Computed properties of Mg2Pb4S5Se (P3m1)

Mg2Pb4S5Se was derived from Mg2Cd4S5Se (P3m1; itself made from CdS by substitution) by replacing Cd by Pb.

VASP relaxed the cell in PBE, with PBE PAW potentials (Mg, S, Se, Pb_d), a 450 eV cutoff, Gaussian smearing of 0.02 eV. That geometry also served for the hybrid HSE06@PBE (GPAW). A copy was also relaxed with the machine-learned potential PET-OMat-S.

Computing times, on virtual CPUs of a shared server
Method | k-points | One run
PBE (VASP) | 7×7×1 | not given
HSE06@PBE (GPAW) | 4×4×1 | 1.8 min on 4 CPUs
PET-OMat-S | n/a | under 1 s on 1 CPU
One run is the wall time to compute the 12-atom cell from scratch, at fixed geometry with those k-points, plus any analysis of its bands, orbitals and charges, which differs between methods.

A machine-learned potential finds that this structure, once disturbed, distorts and gains at least 67 meV per atom. The HSE06@PBE k-mesh misses a band edge, which was reached by a step of 0.10 eV along the PBE bands. Spin-orbit coupling is left out of the properties listed below, though the crystal holds Pb. The formation energy's elemental references include the S8 molecule.

The crystal is trigonal (P3m1). Its primitive cell in POSCAR format:
Mg2Pb4S5Se
1.0
4.2603 0 0
-2.1301 3.6895 0
0 0 24.2472
Mg S Se Pb
2 5 1 4
Direct
0.6667 0.3333 0.9938
0.6667 0.3333 0.6809
0 0 0.2788
0.6667 0.3333 0.0982
0.6667 0.3333 0.4602
0 0 0.9687
0.6667 0.3333 0.7852
0 0 0.6486
0 0 0.1515
0 0 0.5154
0.6667 0.3333 0.3337
0 0 0.839

Band gap (eV): PBE gives 1.32, HSE06@PBE gives 1.88
Formation energy (eV/atom): PBE gives −0.679, PET-OMat-S gives −0.683
Volume per atom (Å³): PBE gives 31.76, PET-OMat-S gives 31.78
Harmonic-mean electron mass (m_e): PBE gives 0.547

In PBE the gap is indirect; the valence edge is mainly S p and Se p; the conduction edge is mainly Pb p.

At 0 K, PET-OMat-S finds a vibration that is very soft or unstable.